Magnetic moments of Co4Mn3Ge6 (Cmm2)

The starting structure is Materials Project mp-1222126.

Method
VASP relaxed the atoms and the lattice in PBE, with PBE PAW potentials (Mn_pv, Co, Ge_d), a 520 eV cutoff, Gaussian smearing of 0.1 eV and 6×6×2 k-points along the computed cell's own vectors. The spins are collinear and spin–orbit coupling is left out, so no moment has an orbital part. An atom's moment is the part within a sphere round it, so the atoms' moments needn't add up to the cell's. In a test, such moments on V to Ni lay typically 0.2 to 0.4 μB from measured ordered moments. In a test, a search of spin orders like the one below ended with antiparallel spins for three in four known antiferromagnets, and with parallel ones for seven in eight ferromagnets.

Computing times, on virtual CPUs of a shared Intel Xeon server
Method | k-points | Work | Runs | Total CPU time
PBE (VASP) | 6×6×2 | 1 cell of 26 atoms, relaxed | 8 | 11 h
A total includes any relaxation, mostly from another method's geometry, and further runs for band edges, spin states, other properties or references, whose cells and meshes can differ.

The PBE formation energy is against the pure elements, each relaxed by the same method, and has no fitted corrections. In a test on known compounds, such values lay typically 0.05 eV per atom from measured enthalpies, and over 0.18 in one case of ten. It doesn't show whether the crystal is stable against other compounds.

Structure
The crystal is orthorhombic (Cmm2). Its 26-atom cell in extended XYZ format, in Å:
26
Lattice="2.5393 -4.3583 0 2.5393 4.3583 0 0 0 15.6975" pbc="T T T"
Mn 0 0 0.045
Mn 1.27 2.179 1.944
Mn 1.27 -2.179 1.944
Mn 0 0 7.894
Mn 1.27 2.179 9.793
Mn 1.27 -2.179 9.793
Co 2.539 0 1.95
Co 1.27 2.179 5.885
Co 1.27 -2.179 5.885
Co 2.539 0 5.867
Co 2.539 0 9.799
Co 1.27 2.179 13.734
Co 1.27 -2.179 13.734
Co 2.539 0 13.716
Ge 2.539 1.44 7.785
Ge 2.539 -1.44 7.785
Ge 0 0 2.625
Ge 0 0 5.285
Ge 2.539 1.459 3.971
Ge 2.539 -1.459 3.971
Ge 2.539 1.44 15.633
Ge 2.539 -1.44 15.633
Ge 0 0 10.474
Ge 0 0 13.134
Ge 2.539 1.459 11.82
Ge 2.539 -1.459 11.82

Spin moments in μB, in the same order of atoms:
PBE: 3.62 2.17 2.17 −3.62 −2.17 −2.17 0.91 −0.17 −0.17 −0.12 −0.91 0.17 0.17 0.12 0.06 0.06 −0.08 0.02 −0.04 −0.04 −0.06 −0.06 0.08 −0.02 0.04 0.04

Results
Net spin moment of the 26-atom cell: PBE gives 0.00 μB
Formation energy: PBE gives −0.142 eV/atom
Volume: PBE gives 13.36 Å³ per atom

In PBE the state given has antiparallel spins that cancel, and no gap or one of under 0.1 eV. Its spins started with sizes of 4 μB on Mn and 2.5 μB on some of the Co. The cell was doubled to hold this order. The crystal was first relaxed from a start with parallel spins, and two other patterns of signs were then tried at that geometry. The lower lay 4 meV per atom of Co or Mn below the first state, so it was relaxed in its turn and is the one given. The first had parallel spins, with a net moment of 18.15 μB for this cell. So small a difference leaves the true order open. The relaxation kept the symmetry of the atoms and their starting spins. Any distortions of under 0.02 Å were then averaged out.